Relaxed structures: CdS

In CdS, a fraction x of the Cd atoms was replaced by Mg. Every composition used one cell of 8 atoms with 4 of these sites, and the atoms and the lattice relaxed.

MgCd3S4 (Pm-3m), relaxed in PBE (Quantum ESPRESSO):
{"group": "Pm-3m", "cell": {"a": 5.449}, "sites": [["Cd", "3c", 0, 0.5, 0.5], ["Mg", "1a", 0, 0, 0], ["S", "1b", 0.5, 0.5, 0.5], ["S", "3d", 0, 0, 0.5]]}

MgCdS2 (P4/mmm), relaxed in PBE (Quantum ESPRESSO):
{"group": "P4/mmm", "cell": {"a": 3.808, "c": 5.391}, "sites": [["Cd", "1d", 0.5, 0.5, 0.5], ["Mg", "1a", 0, 0, 0], ["S", "1b", 0, 0, 0.5], ["S", "1c", 0.5, 0.5, 0]]}

Mg3CdS4 (Pm-3m), relaxed in PBE (Quantum ESPRESSO):
{"group": "Pm-3m", "cell": {"a": 5.315}, "sites": [["Cd", "1b", 0.5, 0.5, 0.5], ["Mg", "3d", 0, 0, 0.5], ["S", "1a", 0, 0, 0], ["S", "3c", 0, 0.5, 0.5]]}
